Hexagonal YFe3NiC from first principles

The starting structure is that of GdNi4B (P6/mmm), with the Ni on one of its sites replaced by Fe, Gd replaced by Y, and B replaced by C.

VASP relaxed the atoms and the lattice in PBE, with PBE PAW potentials (C, Fe_pv, Ni_pv, Y_sv), a 520 eV cutoff, Gaussian smearing of 0.1 eV and 6×6×4 k-points along the computed cell's own vectors. The spins are collinear and spin–orbit coupling is left out, so no moment has an orbital part. An atom's moment is the part within a sphere round it, so the atoms' moments needn't add up to the cell's. In a test, such moments on V to Ni lay typically 0.2 to 0.4 μB from measured ordered moments. In a test, a search of spin orders like the one below ended with antiparallel spins for three in four known antiferromagnets, and with parallel ones for seven in eight ferromagnets.

Computing times, on virtual CPUs of a shared Intel Xeon server
Method | k-points | Work | Runs | Total CPU time
PBE (VASP) | 6×6×4 | 1 cell of 12 atoms, relaxed | 7 | 9.8 h
A total includes any relaxation, mostly from another method's geometry, and further runs for band edges, spin states, other properties or references, whose cells and meshes can differ.

The PBE formation energy is against the pure elements, each relaxed by the same method, and has no fitted corrections. In a test on known compounds, such values lay typically 0.05 eV per atom from measured enthalpies, and over 0.18 in one case of ten. It doesn't show whether the crystal is stable against other compounds.

Property | Method and value
Net spin moment of the 12-atom cell | PBE gives 9.75 μB
Formation energy | PBE gives −0.135 eV/atom
Volume | PBE gives 12.38 Å³ per atom

In PBE the state given has parallel spins, and no gap or one of under 0.1 eV. Its spins started with sizes of 3 μB on Fe and 1.5 μB on Ni. The crystal was first relaxed from a start with parallel spins, and two other patterns of signs were then tried at that geometry. The first state is the one given. The nearest other had antiparallel spins that cancel, and lay 17 meV per atom of Fe or Ni above it. An order that wasn't tried may lie lower. The relaxation kept the symmetry of the atoms and their starting spins. Any distortions of under 0.02 Å were then averaged out.

The crystal is hexagonal, P6/mmm (No. 191), with a = 5.034 Å, c = 6.768 Å. These and the sites are of the conventional cell, and the computed one has 12 atoms.

Element | Site | Position | Spin moment in PBE (μB)
C | 2d | 1/3, 2/3, 1/2 | −0.08
Fe | 6i | 0, 1/2, 0.2988 | 1.62
Ni | 2c | 1/3, 2/3, 0 | 0.53
Y | 1a | 0, 0, 0 | −0.27
Y | 1b | 0, 0, 1/2 | −0.30